Relaxed structures: TaSiC2

In TaSiC2, every Ta atom was replaced by Nb, Mo or W. Each began in the structure of TaSiC2, and the atoms and the lattice relaxed within its symmetry.

NbSiC2 (P-4m2), relaxed in r2SCAN:
{"group": "P-4m2", "cell": {"a": 3.229, "c": 9.409}, "sites": [["C", "1b", 0.5, 0.5, 0], ["C", "1c", 0.5, 0.5, 0.5], ["C", "2e", 0, 0, 0.2227], ["Nb", "2g", 0, 0.5, 0.6354], ["Si", "2g", 0, 0.5, 0.1147]]}

NbSiC2 (P-4m2), relaxed in PBEsol:
{"group": "P-4m2", "cell": {"a": 3.215, "c": 9.381}, "sites": [["C", "1b", 0.5, 0.5, 0], ["C", "1c", 0.5, 0.5, 0.5], ["C", "2e", 0, 0, 0.2236], ["Nb", "2g", 0, 0.5, 0.6352], ["Si", "2g", 0, 0.5, 0.1151]]}

MoSiC2 (P-4m2), relaxed in r2SCAN:
{"group": "P-4m2", "cell": {"a": 3.146, "c": 9.394}, "sites": [["C", "1b", 0.5, 0.5, 0], ["C", "1c", 0.5, 0.5, 0.5], ["C", "2e", 0, 0, 0.2276], ["Mo", "2g", 0, 0.5, 0.6296], ["Si", "2g", 0, 0.5, 0.1157]]}

MoSiC2 (P-4m2), relaxed in PBEsol:
{"group": "P-4m2", "cell": {"a": 3.135, "c": 9.365}, "sites": [["C", "1b", 0.5, 0.5, 0], ["C", "1c", 0.5, 0.5, 0.5], ["C", "2e", 0, 0, 0.2289], ["Mo", "2g", 0, 0.5, 0.6296], ["Si", "2g", 0, 0.5, 0.1162]]}

WSiC2 (P-4m2), unstable to distortion according to a learned potential, relaxed in r2SCAN:
{"group": "P-4m2", "cell": {"a": 3.156, "c": 9.374}, "sites": [["C", "1b", 0.5, 0.5, 0], ["C", "1c", 0.5, 0.5, 0.5], ["C", "2e", 0, 0, 0.2277], ["Si", "2g", 0, 0.5, 0.1154], ["W", "2g", 0, 0.5, 0.6292]]}
